Relaxed structures: Ta5W

In Ta5W, every W atom was replaced by V, Cr, Mn or Re. Each began in the structure of Ta5W, and the atoms and the lattice relaxed within its symmetry.

Ta5W (P4/mmm), relaxed in r2SCAN+rVV10 (our DFT code):
{"group": "P4/mmm", "cell": {"a": 3.261, "c": 9.86}, "sites": [["Ta", "1a", 0, 0, 0], ["Ta", "2g", 0, 0, 0.3408], ["Ta", "2h", 0.5, 0.5, 0.1673], ["W", "1d", 0.5, 0.5, 0.5]]}

Ta5W (P4/mmm), relaxed in MS-PBEl (VASP):
{"group": "P4/mmm", "cell": {"a": 3.252, "c": 9.845}, "sites": [["Ta", "1a", 0, 0, 0], ["Ta", "2g", 0, 0, 0.3403], ["Ta", "2h", 0.5, 0.5, 0.1673], ["W", "1d", 0.5, 0.5, 0.5]]}

Ta5W (P4/mmm), relaxed in HSEsol (our DFT code):
{"group": "P4/mmm", "cell": {"a": 3.257, "c": 9.796}, "sites": [["Ta", "1a", 0, 0, 0], ["Ta", "2g", 0, 0, 0.342], ["Ta", "2h", 0.5, 0.5, 0.1661], ["W", "1d", 0.5, 0.5, 0.5]]}

Ta5V (P4/mmm), relaxed in PBEsol (our DFT code):
{"group": "P4/mmm", "cell": {"a": 3.228, "c": 9.733}, "sites": [["Ta", "1a", 0, 0, 0], ["Ta", "2g", 0, 0, 0.3447], ["Ta", "2h", 0.5, 0.5, 0.1712], ["V", "1d", 0.5, 0.5, 0.5]]}

Ta5V (P4/mmm), relaxed in r2SCAN+rVV10 (our DFT code):
{"group": "P4/mmm", "cell": {"a": 3.244, "c": 9.773}, "sites": [["Ta", "1a", 0, 0, 0], ["Ta", "2g", 0, 0, 0.345], ["Ta", "2h", 0.5, 0.5, 0.1713], ["V", "1d", 0.5, 0.5, 0.5]]}

Ta5V (P4/mmm), relaxed in MS-PBEl (VASP):
{"group": "P4/mmm", "cell": {"a": 3.236, "c": 9.753}, "sites": [["Ta", "1a", 0, 0, 0], ["Ta", "2g", 0, 0, 0.3443], ["Ta", "2h", 0.5, 0.5, 0.1707], ["V", "1d", 0.5, 0.5, 0.5]]}

Ta5V (P4/mmm), relaxed in HSE06 (our DFT code):
{"group": "P4/mmm", "cell": {"a": 3.253, "c": 9.844}, "sites": [["Ta", "1a", 0, 0, 0], ["Ta", "2g", 0, 0, 0.3483], ["Ta", "2h", 0.5, 0.5, 0.1717], ["V", "1d", 0.5, 0.5, 0.5]]}

Ta5V (P4/mmm), relaxed in HSEsol (our DFT code):
{"group": "P4/mmm", "cell": {"a": 3.232, "c": 9.742}, "sites": [["Ta", "1a", 0, 0, 0], ["Ta", "2g", 0, 0, 0.3481], ["Ta", "2h", 0.5, 0.5, 0.1714], ["V", "1d", 0.5, 0.5, 0.5]]}

Ta5Cr (P4/mmm), relaxed in PBEsol (our DFT code):
{"group": "P4/mmm", "cell": {"a": 3.187, "c": 9.797}, "sites": [["Cr", "1d", 0.5, 0.5, 0.5], ["Ta", "1a", 0, 0, 0], ["Ta", "2g", 0, 0, 0.3488], ["Ta", "2h", 0.5, 0.5, 0.1716]]}

Ta5Cr (P4/mmm), relaxed in r2SCAN+rVV10 (our DFT code):
{"group": "P4/mmm", "cell": {"a": 3.2, "c": 9.847}, "sites": [["Cr", "1d", 0.5, 0.5, 0.5], ["Ta", "1a", 0, 0, 0], ["Ta", "2g", 0, 0, 0.3497], ["Ta", "2h", 0.5, 0.5, 0.1712]]}

Ta5Cr (P4/mmm), relaxed in MS-PBEl (VASP):
{"group": "P4/mmm", "cell": {"a": 3.189, "c": 9.848}, "sites": [["Cr", "1d", 0.5, 0.5, 0.5], ["Ta", "1a", 0, 0, 0], ["Ta", "2g", 0, 0, 0.3495], ["Ta", "2h", 0.5, 0.5, 0.1706]]}

Ta5Cr (P4/mmm), relaxed in HSE06 (our DFT code):
{"group": "P4/mmm", "cell": {"a": 3.191, "c": 10.018}, "sites": [["Cr", "1d", 0.5, 0.5, 0.5], ["Ta", "1a", 0, 0, 0], ["Ta", "2g", 0, 0, 0.3527], ["Ta", "2h", 0.5, 0.5, 0.1706]]}

Ta5Cr (P4/mmm), relaxed in HSEsol (our DFT code):
{"group": "P4/mmm", "cell": {"a": 3.165, "c": 9.953}, "sites": [["Cr", "1d", 0.5, 0.5, 0.5], ["Ta", "1a", 0, 0, 0], ["Ta", "2g", 0, 0, 0.3525], ["Ta", "2h", 0.5, 0.5, 0.1708]]}

Ta5Mn (P4/mmm), relaxed in PBEsol (our DFT code):
{"group": "P4/mmm", "cell": {"a": 3.164, "c": 9.838}, "sites": [["Mn", "1d", 0.5, 0.5, 0.5], ["Ta", "1a", 0, 0, 0], ["Ta", "2g", 0, 0, 0.3497], ["Ta", "2h", 0.5, 0.5, 0.1722]]}

Ta5Mn (P4/mmm), relaxed in r2SCAN+rVV10 (our DFT code):
{"group": "P4/mmm", "cell": {"a": 3.171, "c": 9.918}, "sites": [["Mn", "1d", 0.5, 0.5, 0.5], ["Ta", "1a", 0, 0, 0], ["Ta", "2g", 0, 0, 0.3506], ["Ta", "2h", 0.5, 0.5, 0.1719]]}

Ta5Mn (P4/mmm), relaxed in MS-PBEl (VASP):
{"group": "P4/mmm", "cell": {"a": 3.166, "c": 9.902}, "sites": [["Mn", "1d", 0.5, 0.5, 0.5], ["Ta", "1a", 0, 0, 0], ["Ta", "2g", 0, 0, 0.3502], ["Ta", "2h", 0.5, 0.5, 0.1713]]}

Ta5Mn (P4/mmm), relaxed in HSE06 (our DFT code):
{"group": "P4/mmm", "cell": {"a": 3.175, "c": 10.036}, "sites": [["Mn", "1d", 0.5, 0.5, 0.5], ["Ta", "1a", 0, 0, 0], ["Ta", "2g", 0, 0, 0.3524], ["Ta", "2h", 0.5, 0.5, 0.1715]]}

Ta5Mn (P4/mmm), relaxed in HSEsol (our DFT code):
{"group": "P4/mmm", "cell": {"a": 3.154, "c": 9.935}, "sites": [["Mn", "1d", 0.5, 0.5, 0.5], ["Ta", "1a", 0, 0, 0], ["Ta", "2g", 0, 0, 0.3522], ["Ta", "2h", 0.5, 0.5, 0.1716]]}

Ta5Re (P4/mmm), relaxed in PBEsol (our DFT code):
{"group": "P4/mmm", "cell": {"a": 3.215, "c": 9.888}, "sites": [["Re", "1d", 0.5, 0.5, 0.5], ["Ta", "1a", 0, 0, 0], ["Ta", "2g", 0, 0, 0.3423], ["Ta", "2h", 0.5, 0.5, 0.1683]]}

Ta5Re (P4/mmm), relaxed in r2SCAN+rVV10 (our DFT code):
{"group": "P4/mmm", "cell": {"a": 3.226, "c": 9.93}, "sites": [["Re", "1d", 0.5, 0.5, 0.5], ["Ta", "1a", 0, 0, 0], ["Ta", "2g", 0, 0, 0.3429], ["Ta", "2h", 0.5, 0.5, 0.1681]]}

Ta5Re (P4/mmm), relaxed in MS-PBEl (VASP):
{"group": "P4/mmm", "cell": {"a": 3.218, "c": 9.907}, "sites": [["Re", "1d", 0.5, 0.5, 0.5], ["Ta", "1a", 0, 0, 0], ["Ta", "2g", 0, 0, 0.3425], ["Ta", "2h", 0.5, 0.5, 0.1682]]}

Ta5Re (P4/mmm), relaxed in HSE06 (our DFT code):
{"group": "P4/mmm", "cell": {"a": 3.227, "c": 10.009}, "sites": [["Re", "1d", 0.5, 0.5, 0.5], ["Ta", "1a", 0, 0, 0], ["Ta", "2g", 0, 0, 0.3441], ["Ta", "2h", 0.5, 0.5, 0.1685]]}

Ta5Re (P4/mmm), relaxed in HSEsol (our DFT code):
{"group": "P4/mmm", "cell": {"a": 3.208, "c": 9.917}, "sites": [["Re", "1d", 0.5, 0.5, 0.5], ["Ta", "1a", 0, 0, 0], ["Ta", "2g", 0, 0, 0.3436], ["Ta", "2h", 0.5, 0.5, 0.1682]]}
